Relaxed structures: PbSbAsO6

Films of PbSbAsO6 with (11-20) faces were cut to different thicknesses. Each has the bulk's composition, and bare surfaces. The in-plane lattice was held at the bulk's, and all atoms relaxed.

The (11-20) surface of PbSbAsO6 (P312), 5.2 Å film, relaxed in PBE (VASP):
18
Lattice="5.5052 0 0 0 8.9831 0 0 0 17.7238" pbc="T T F"
O 0.88 2.587 6.759
Pb 5.071 4.519 6.823
O 0.799 6.565 7.033
O 2.795 8.838 7.247
Sb 1.845 1.476 7.921
O 3.363 6.344 7.883
O 3.528 2.666 7.951
As 1.848 7.474 7.987
O 0.631 8.938 8.532
O 4.874 4.447 9.192
As 3.658 2.983 9.736
O 2.142 1.852 9.841
Sb 3.661 5.968 9.803
O 1.977 7.157 9.773
O 2.71 4.346 10.476
O 4.706 2.074 10.691
Pb 0.435 0.028 10.901
O 4.625 7.079 10.965

The (11-20) surface of PbSbAsO6 (P312), 7.8 Å film, relaxed in PBE (VASP):
27
Lattice="5.5052 0 0 0 8.9831 0 0 0 20.317" pbc="T T F"
O 2.141 2.795 6.329
O 2.472 6.325 6.428
O 1.711 8.862 6.927
Pb 0.983 4.628 7.073
Sb 2.688 1.481 7.586
As 2.767 7.509 7.632
O 3.989 8.912 7.906
O 3.964 6.431 8.64
O 3.86 2.725 8.683
O 1.632 7.266 9.033
O 1.641 1.665 9.258
O 1.774 4.376 9.374
As 2.753 2.917 10.158
Sb 2.753 5.969 10.158
Pb 0 8.892 10.158
O 3.731 4.376 10.943
O 3.864 1.665 11.059
O 3.873 7.266 11.284
O 1.645 2.725 11.634
O 1.541 6.431 11.676
O 1.516 8.912 12.411
Sb 2.818 1.481 12.731
As 2.738 7.509 12.685
Pb 4.522 4.628 13.244
O 3.794 8.862 13.39
O 3.033 6.325 13.889
O 3.364 2.795 13.988

The (11-20) surface of PbSbAsO6 (P312), 10.4 Å film, relaxed in PBE (VASP):
36
Lattice="5.5052 0 0 0 8.9831 0 0 0 22.9102" pbc="T T F"
O 1.995 2.8 6.358
O 2.311 6.34 6.494
O 1.484 8.862 7.139
Pb 0.85 4.631 7.19
Sb 2.577 1.486 7.59
As 2.654 7.519 7.682
O 3.888 8.917 7.741
O 3.892 2.641 8.63
O 3.986 6.512 8.61
O 1.643 7.227 9.169
O 1.638 1.737 9.312
O 1.871 4.41 9.376
Pb 5.426 8.928 9.999
As 2.855 2.951 10.134
Sb 2.894 5.966 10.19
O 3.939 4.352 10.798
O 3.805 1.654 11.098
O 3.803 7.392 11.287
O 1.702 2.901 11.623
O 1.701 6.146 11.812
O 1.567 8.843 12.112
Sb 2.611 1.474 12.72
As 2.651 7.442 12.776
Pb 0.079 4.437 12.911
O 3.635 8.901 13.534
O 3.867 6.228 13.599
O 3.862 2.735 13.741
O 1.519 2.02 14.3
O 1.613 7.132 14.281
As 2.851 3.028 15.229
O 1.617 4.425 15.169
Sb 2.929 5.977 15.321
Pb 4.656 0.14 15.72
O 4.021 4.37 15.771
O 3.194 1.848 16.416
O 3.511 7.292 16.552
